Relaxed structures: V3Sn

The amount of Pb in V3Sn was varied, by putting it in place of one Sn atom in cells of 32 and 16 atoms. In each cell the atoms and the lattice relaxed.

Pb substituting for Sn in V3Sn (Pm-3n), 12.5% Pb, relaxed in r2SCAN (VASP):
{"group": "Im-3", "cell": {"a": 9.893}, "sites": [["Pb", "2a", 0, 0, 0], ["Sn", "6b", 0, 0, 0.5], ["Sn", "8c", 0.25, 0.25, 0.25], ["V", "24g", 0, 0.2499, 0.3747], ["V", "24g", 0, 0.2534, 0.1257]]}

Pb substituting for Sn in V3Sn (Pm-3n), 25% Pb, relaxed in r2SCAN (VASP):
{"group": "Fm-3", "cell": {"a": 9.908}, "sites": [["Pb", "4a", 0, 0, 0], ["Sn", "4b", 0, 0, 0.5], ["Sn", "8c", 0.25, 0.25, 0.25], ["V", "48h", 0, 0.1258, 0.2536]]}
